Relaxed structures: NaMgAs

One point defect at a time was put into NaMgAs: Mg vacancy; As interstitial. The perfect cell has 48 atoms. Its lattice was held, and the atoms relaxed.

A neutral Mg vacancy in NaMgAs (P4/nmm), 48-atom cell, relaxed in r2SCAN:
{"group": "I-42m", "cell": {"a": 12.431, "c": 14.214}, "sites": [["As", "8i", 0.1236, 0.1236, 0.6092], ["As", "8i", 0.1298, 0.1298, 0.113], ["As", "16j", 0.1245, 0.3737, 0.8932], ["Mg", "2b", 0, 0, 0.5], ["Mg", "4c", 0, 0.5, 0], ["Mg", "8f", 0, 0.2401, 0], ["Mg", "8g", 0, 0.2506, 0.5], ["Mg", "8i", 0.2496, 0.2496, 0.0007], ["Na", "8i", 0.1122, 0.1122, 0.821], ["Na", "8i", 0.1305, 0.1305, 0.3182], ["Na", "16j", 0.1267, 0.3727, 0.1849]]}

A neutral Mg vacancy in NaMgAs (P4/nmm), 48-atom cell, relaxed in PBEsol:
{"group": "I-42m", "cell": {"a": 12.384, "c": 14.24}, "sites": [["As", "8i", 0.1235, 0.1235, 0.6103], ["As", "8i", 0.1294, 0.1294, 0.114], ["As", "16j", 0.1244, 0.3735, 0.8922], ["Mg", "2b", 0, 0, 0.5], ["Mg", "4c", 0, 0.5, 0], ["Mg", "8f", 0, 0.2394, 0], ["Mg", "8g", 0, 0.2506, 0.5], ["Mg", "8i", 0.2497, 0.2497, 0.0011], ["Na", "8i", 0.113, 0.113, 0.8212], ["Na", "8i", 0.1303, 0.1303, 0.3185], ["Na", "16j", 0.1263, 0.3726, 0.1844]]}

A neutral As interstitial in NaMgAs (P4/nmm), 48-atom cell, spin-polarized, relaxed in r2SCAN:
49
Lattice="8.7904 7.1071 0 0 7.1071 -8.7904 -8.7904 7.1071 0" pbc="T T T"
Na 2.198 18.673 -8.772
Na -2.244 11.616 -8.711
Na -2.151 18.723 -8.711
As -6.593 15.664 -8.545
Mg 2.198 14.039 -6.757
As -0.04 12.633 -6.671
As 4.435 12.633 -6.671
As -0.04 5.526 -6.605
Na -4.419 9.683 -6.638
Na 0.026 9.683 -6.637
Na 4.369 9.683 -6.637
As -4.355 12.633 -6.605
Mg -2.198 14.227 -6.638
Mg 6.593 14.227 -6.638
Na 0.024 16.79 -6.638
Mg -6.593 14.038 -6.517
As 2.198 15.663 -4.727
Na -2.151 11.616 -4.565
Na 6.546 11.616 -4.565
As -2.204 8.647 -4.456
Na 2.198 11.564 -4.504
Mg 0.003 14.209 -4.466
Mg 4.392 14.209 -4.466
As -2.191 15.754 -4.456
Mg -0.023 7.11 -4.428
As 2.198 8.617 -4.445
Mg -4.372 14.217 -4.428
Na -6.593 11.544 -4.256
Na -0.562 2.79 -2.243
As -4.378 5.542 -2.242
As -0.031 5.643 -2.243
As 4.426 5.643 -2.243
Mg -2.212 7.11 -2.242
Mg 2.198 7.119 -2.242
As -6.593 9.44 -2.241
Na 0.043 9.693 -2.243
Na 4.353 9.693 -2.243
Na -3.833 9.898 -2.243
As -0.017 12.65 -2.242
Mg 2.198 14.02 -2.244
Mg -2.183 14.217 -2.242
Na 2.198 4.44 -0.228
Mg -0.023 7.111 -0.057
Mg 4.418 7.111 -0.057
Mg -4.399 7.102 -0.019
As -2.205 8.647 -0.028
As 2.198 8.617 -0.04
As 6.6 8.647 -0.028
Mg 0.004 14.209 -0.019

A neutral As interstitial in NaMgAs (P4/nmm), 48-atom cell, spin-polarized, relaxed in PBEsol (doubtful):
49
Lattice="8.7567 7.12 0 0 7.12 -8.7567 -8.7567 7.12 0" pbc="T T T"
Na -2.234 11.646 -8.69
Na 2.189 18.715 -8.736
Na -2.145 18.766 -8.69
As -6.568 15.72 -8.509
Mg 2.189 14.064 -6.727
As -0.04 5.52 -6.581
Na -4.389 9.695 -6.619
Na 0.01 9.695 -6.605
Na 4.368 9.695 -6.605
As -4.338 12.64 -6.581
As -0.04 12.64 -6.644
As 4.418 12.64 -6.644
Mg -2.189 14.248 -6.612
Mg 6.568 14.248 -6.612
Na 0.011 16.815 -6.619
Mg -6.568 14.064 -6.498
As 2.189 15.719 -4.714
Na -2.145 11.645 -4.535
Na 2.189 11.595 -4.489
Na 6.523 11.645 -4.535
Mg -0.021 7.119 -4.411
As -2.19 8.676 -4.441
As 2.189 8.651 -4.431
Mg -4.357 14.239 -4.411
Mg 0.004 14.24 -4.448
Mg 4.375 14.24 -4.448
As -2.189 15.796 -4.441
Na -6.568 11.58 -4.267
Na -0.562 2.774 -2.234
As -4.358 5.543 -2.234
As -0.026 5.62 -2.234
As 4.405 5.62 -2.234
Mg -2.197 7.123 -2.234
Mg 2.189 7.121 -2.234
As -6.568 9.468 -2.234
Na 0.044 9.706 -2.234
Na 4.334 9.706 -2.234
Na -3.816 9.894 -2.234
As -0.021 12.663 -2.234
Mg 2.189 14.052 -2.234
Mg -2.182 14.243 -2.234
Na 2.189 4.46 -0.201
Mg -0.021 7.119 -0.056
Mg 4.4 7.119 -0.056
Mg -4.383 7.121 -0.02
As -2.19 8.676 -0.026
As 2.189 8.651 -0.036
As 6.568 8.676 -0.026
Mg 0.004 14.241 -0.02
